Crystal record: ZrGe2SSe5 (Cm)

This crystal was built from Sn3SSe5 (P31m; itself made from SnSe2 by substitution) by replacing 66.7% of the Sn by Ge in an ordered pattern, then replacing Sn by Zr.

How was it computed?
We optimised the atoms and lattice with plane-wave HSE06+D3 in VASP, keeping the symmetry. We then ran r2SCAN+rVV10 (VASP) on the result. For comparison we relaxed it with r2SCAN+D3(BJ) (VASP) and rev-vdW-DF2 (VASP).

Computing times, on virtual CPUs of a shared Intel Xeon server
Method | k-points | One run
HSE06+D3 (VASP) | 3×3×3 | 5.3 min on 16 CPUs
rev-vdW-DF2 (VASP) | 5×5×5 | 2.8 min on 4 CPUs
r2SCAN+D3(BJ) (VASP) | 5×5×5 | 3.8 min on 2 CPUs
r2SCAN+rVV10 (VASP) | 5×5×5 | 5.9 min on 2 CPUs
TASK (VASP) | 5×5×5 | 7.3 min on 1 CPU
One run is the wall time to compute the 9-atom cell from scratch, at fixed geometry with those k-points, plus any analysis of its bands, orbitals and charges, which differs between methods. Semilocal runs correct the energies, forces and stresses of HSE06+D3 (VASP) for a coarse k-mesh, and a single run's time leaves them out.

The formation energy's elemental references include the S8 molecule. HSE06+D3 (VASP): In tests on layered crystals, this functional mostly had a layer's own lattice within 1%, but put the layers 2 to 3% too far apart. The HSE06+D3 k-mesh is coarse, which can put its gap about 0.05 eV off. The density of states is a broadened average over interpolated bands, and can be 20% or more from the value at the Fermi level itself.

Where are the atoms?
data_ZrGe2SSe5
_symmetry_space_group_name_H-M 'Cm'
_symmetry_Int_Tables_number 8
_cell_length_a 6.308
_cell_length_b 10.982
_cell_length_c 6.379
_cell_angle_alpha 90
_cell_angle_beta 92.17
_cell_angle_gamma 90
loop_
_atom_site_label
_atom_site_fract_x
_atom_site_fract_y
_atom_site_fract_z
S1 0.9641 0 0.7852
Se1 0.1718 0.1683 0.2329
Se2 0.0144 0.3185 0.7656
Se3 0.6762 0 0.2331
Ge1 0.3337 0.3355 0.0167
Zr1 0.3199 0 0.9515

What does the calculation predict?
Property | Method and value
Band gap (eV) | HSE06+D3 gives 0.77, r2SCAN+D3(BJ) gives 0.28, r2SCAN+rVV10 gives 0.31, rev-vdW-DF2 gives 0.00
Formation energy (eV/atom) | r2SCAN+D3(BJ) gives −0.589, rev-vdW-DF2 gives −0.497
Volume per atom (Å³) | HSE06+D3 gives 24.53, r2SCAN+D3(BJ) gives 24.01, rev-vdW-DF2 gives 23.96
Density of states at E_F (states/eV per atom) | rev-vdW-DF2 gives 0.28

In HSE06+D3 the gap is indirect; the valence edge is mainly Se p.